Relaxed structures: CsBr3

In CsBr3, every Br atom was replaced by Cl or I. Each began in the structure of CsBr3, and the atoms and the lattice relaxed within its symmetry.

CsCl3 (R-3m), relaxed in PBEsol (GPAW):
{"group": "R-3m", "cell": {"a": 5.635, "c": 20.512}, "sites": [["Cl", "3b", 0, 0, 0.5], ["Cl", "6c", 0, 0, 0.3887], ["Cs", "3a", 0, 0, 0]]}

CsCl3 (R-3m), relaxed in r2SCAN (VASP):
{"group": "R-3m", "cell": {"a": 5.774, "c": 20.51}, "sites": [["Cl", "3b", 0, 0, 0.5], ["Cl", "6c", 0, 0, 0.388], ["Cs", "3a", 0, 0, 0]]}

CsI3 (R-3m), unstable to distortion according to a learned potential, relaxed in HSE06 (VASP):
{"group": "R-3m", "cell": {"a": 6.359, "c": 26.083}, "sites": [["Cs", "3a", 0, 0, 0], ["I", "3b", 0, 0, 0.5], ["I", "6c", 0, 0, 0.3886]]}

CsI3 (R-3m), unstable to distortion according to a learned potential, relaxed in PBEsol (GPAW):
{"group": "R-3m", "cell": {"a": 6.293, "c": 25.084}, "sites": [["Cs", "3a", 0, 0, 0], ["I", "3b", 0, 0, 0.5], ["I", "6c", 0, 0, 0.3836]]}

CsI3 (R-3m), unstable to distortion according to a learned potential, relaxed in r2SCAN (VASP):
{"group": "R-3m", "cell": {"a": 6.378, "c": 25.796}, "sites": [["Cs", "3a", 0, 0, 0], ["I", "3b", 0, 0, 0.5], ["I", "6c", 0, 0, 0.3862]]}
